Relaxed structures: AlNbO4

Films of AlNbO4 with (100) faces were cut to different thicknesses. Each has the bulk's composition, and bare surfaces. Indices refer to the conventional cell of the ordered crystal (C2/m). The in-plane lattice was held at the bulk's, and all atoms relaxed.

The (100) surface of AlNbO4 (C2/m), 5.8 Å film, relaxed in PBE:
12
Lattice="3.7929 0 0 0 6.5367 0 0 0 17.5149" pbc="T T F"
O 0 2.299 6.718
O 0 5.635 6.719
Al 0 3.967 7.44
Nb 0 0.699 7.644
O 1.896 3.967 7.852
O 1.896 0.699 8.194
O 0 3.967 9.321
O 0 0.698 9.663
Nb 1.896 3.967 9.871
Al 1.896 0.699 10.074
O 1.896 2.366 10.796
O 1.896 5.567 10.796

The (100) surface of AlNbO4 (C2/m), 11.7 Å film, relaxed in PBE:
24
Lattice="3.7929 0 0 0 6.5367 0 0 0 23.349" pbc="T T F"
O 0 5.96 6.555
O 0 2.944 6.997
Nb 0 1.082 7.404
O 1.896 1.065 7.846
Al 0 4.565 7.848
O 1.896 4.828 8.496
O 0 0.183 9.192
Al 1.896 0.113 9.511
O 0 3.802 9.748
O 1.896 1.813 10.273
Nb 1.896 3.597 10.362
O 1.896 5.701 11.056
O 1.896 3.63 12.293
Nb 1.896 5.735 12.987
O 1.896 0.982 13.076
O 0 5.529 13.601
Al 1.896 2.681 13.838
O 0 2.612 14.157
O 1.896 4.503 14.853
O 1.896 1.73 15.503
Al 0 4.767 15.501
Nb 0 1.713 15.945
O 0 6.388 16.352
O 0 3.372 16.794

The (100) surface of AlNbO4 (C2/m), 17.5 Å film, relaxed in PBE:
36
Lattice="3.7929 0 0 0 6.5367 0 0 0 29.1832" pbc="T T F"
O 0 5.965 6.546
O 0 2.96 7.007
Nb 0 1.091 7.385
O 1.896 1.073 7.825
Al 0 4.577 7.863
O 1.896 4.838 8.505
O 0 0.182 9.168
Al 1.896 0.104 9.468
O 0 3.816 9.792
O 1.896 1.801 10.263
Nb 1.896 3.579 10.409
O 1.896 5.748 11.045
O 1.896 3.605 12.32
Nb 1.896 5.812 12.936
O 1.896 1.043 13.298
O 0 5.485 13.377
Al 1.896 2.763 13.986
O 0 2.857 14.424
O 1.896 4.604 14.759
Al 0 4.697 15.197
O 1.896 1.975 15.806
O 0 6.418 15.885
Nb 0 1.648 16.247
O 0 3.855 16.863
O 0 1.712 18.138
Nb 0 3.882 18.774
O 0 5.659 18.92
O 1.896 3.645 19.392
Al 0 0.82 19.715
O 1.896 0.742 20.015
O 0 2.623 20.678
Al 1.896 2.884 21.32
O 0 6.387 21.358
Nb 1.896 6.37 21.798
O 1.896 4.501 22.176
O 1.896 1.496 22.637
